Relaxed structures: Pd2Si

In Pd2Si, a fraction x of the Si atoms was replaced by Ge. Every composition used one cell of 9 atoms with 3 of these sites, and the atoms and the lattice relaxed.

Pd6Si2Ge (P-6), relaxed in PBEsol:
{"group": "P-6", "cell": {"a": 6.55, "c": 3.43}, "sites": [["Ge", "1e", "2/3", "1/3", 0], ["Pd", "3j", 0.2629, 0.0038, 0], ["Pd", "3k", 0.0233, 0.6176, 0.5], ["Si", "1b", 0, 0, 0.5], ["Si", "1c", "1/3", "2/3", 0]]}

Pd2Ge (P-62m), relaxed in PBEsol:
{"group": "P-62m", "cell": {"a": 6.67, "c": 3.439}, "sites": [["Ge", "1b", 0, 0, 0.5], ["Ge", "2c", "1/3", "2/3", 0], ["Pd", "3f", 0, 0.2684, 0], ["Pd", "3g", 0, 0.6079, 0.5]]}
